SrLaFe2O5 (Pmc21)

The starting structure is that of BaNdFe2O5 (Pmc21), with Nd replaced by La, and Ba replaced by Sr.

VASP relaxed the atoms and the lattice in PBE+U, with PBE PAW potentials (O, Fe_pv, Sr_sv, La), a 520 eV cutoff, Gaussian smearing of 0.05 eV, U = 5.3 eV on Fe d and 6×3×3 k-points along the computed cell's own vectors. r2SCAN was run once at that geometry, with no U, from the same starting spins. The spins are collinear and spin–orbit coupling is left out, so no moment has an orbital part. An atom's moment is the part within a sphere round it, so the atoms' moments needn't add up to the cell's. In a test, such moments on V to Ni lay typically 0.2 to 0.4 μB from measured ordered moments. In a test, a search of spin orders like the one below ended with antiparallel spins for three in four known antiferromagnets, and with parallel ones for seven in eight ferromagnets.

Computing times, on virtual CPUs of a shared Intel Xeon server
Method | k-points | Work | Runs | Total CPU time
PBE+U (VASP) | 6×3×3 | 1 cell of 18 atoms, relaxed | 9 | 3.4 h
r2SCAN (VASP) | 6×3×3 | 1 cell of 18 atoms, fixed geometry | 1 | 61 min
A total includes any relaxation, mostly from another method's geometry, and further runs for band edges, spin states, other properties or references, whose cells and meshes can differ.

The PBE+U formation energy is against the pure elements, each relaxed by the same method but with no U on Fe. It includes the fitted corrections of Wang et al. (2021) that the Materials Project uses: −0.687 eV for each O and −2.256 eV for each Fe. In a test on known compounds, such values lay typically 0.05 eV per atom from measured enthalpies, and over 0.18 in one case of ten. It doesn't show whether the crystal is stable against other compounds.

Net spin moment of the 18-atom cell: PBE+U gives 2.00 μB, r2SCAN gives 2.00 μB
Formation energy: PBE+U gives −2.583 eV/atom
Volume: PBE+U gives 14.01 Å³ per atom

In PBE+U the state given has antiparallel spins that don't cancel, and a gap at the computed k-points. Its spins started with sizes of 5 μB on Fe. The crystal was first relaxed from a start with parallel spins, and two other patterns of signs were then tried at that geometry. The lower lay 72 meV per atom of Fe below the first state, so it was relaxed in its turn and is the one given. The first had parallel spins, with a net moment of 18.00 μB for this cell. An order that wasn't tried may lie lower. The relaxation kept the symmetry of the atoms and their starting spins. Any distortions of under 0.02 Å were then averaged out.

The crystal is orthorhombic (Pmc21). Its 18-atom cell in JSON:
{"lattice_angstrom": [[3.9715, 0.0, 0.0], [0.0, 7.8923, 0.0], [0.0, 0.0, 8.0442]], "species": ["O", "O", "O", "O", "O", "O", "O", "O", "O", "O", "Fe", "Fe", "Fe", "Fe", "Sr", "Sr", "La", "La"], "fractional": [[0.0, 0.6989, 0.7522], [0.5, 0.2765, 0.0167], [0.0, 0.7003, 0.2509], [0.0, 0.2997, 0.7509], [0.5, 0.0063, 0.2829], [0.0, 0.3011, 0.2522], [0.5, 0.667, 0.9917], [0.5, 0.7235, 0.5167], [0.5, 0.9937, 0.7829], [0.5, 0.333, 0.4917], [0.5, 0.244, 0.2605], [0.5, 0.2525, 0.7357], [0.5, 0.7475, 0.2357], [0.5, 0.756, 0.7605], [0.0, 0.0391, 0.9925], [0.0, 0.9609, 0.4925], [0.0, 0.4909, 0.9977], [0.0, 0.5091, 0.4977]]}

Spin moments in μB, in the same order of atoms:
PBE+U: 0.17 0.10 −0.06 −0.06 0.14 0.17 0.06 0.10 0.14 0.06 4.20 −3.66 −3.66 4.20 0.00 0.00 0.01 0.01
r2SCAN: 0.21 0.12 −0.12 −0.12 0.16 0.21 0.04 0.12 0.16 0.04 3.97 −3.50 −3.50 3.97 0.00 0.00 0.01 0.01